Tetragonal Ta4BC from first principles

Ta4BC was modelled from Ta2B (I4/mcm) by replacing 50% of the B by C in an ordered pattern, then rearranging the B and C atoms into a pattern of space group P4/mcc.

How was it computed?
r2SCAN: meta-GGA DFT (our DFT code), gave the structure
PET-OMAD-S: machine-learned potential, relaxed for itself

Computing times, on virtual CPUs of a shared Intel Xeon (Granite Rapids) server
Method | k-points | One run
r2SCAN (our DFT code) | 6×5×5 | 52 s on 1 CPU
r2SCAN (GPAW) | 6×5×5 | not given
MS2 (VASP) | 6×5×5 | not given
PET-OMAD-S | n/a | under 1 s on 1 CPU
One run is the wall time to compute the 12-atom cell from scratch, at fixed geometry with those k-points, plus any analysis of its bands, orbitals and charges, which differs between methods.

The density of states is a broadened average over interpolated bands, and can be 20% or more from the value at the Fermi level itself. The formation energy's elemental references include diamond-cubic C. The k-mesh alone can make changes of about 3% in the density of states, so its trend here is hardly resolved.

What does the calculation predict?
Property | r2SCAN | PET-OMAD-S
Formation energy (eV/atom) | −0.403 | −0.396
Volume per atom (Å³) | 13.24 | 13.03
Bulk modulus (GPa) | n/a | 257
Density of states within 0.4 eV of E_F (states/eV per atom) | 0.40 | n/a

It has no band gap in r2SCAN, and the states at the Fermi level are mainly Ta d.

What is known of its stability?
At 0 K, PET-OMAD-S finds no imaginary vibration in a supercell of 24 atoms.

Where are the atoms?
The crystal is tetragonal, P4/mcc (No. 124), with a = 5.663 Å, c = 4.952 Å. Its sites are B 2a (0, 0, 1/4); C 2c (1/2, 1/2, 1/4); Ta 8m (0.335, 0.174, 0).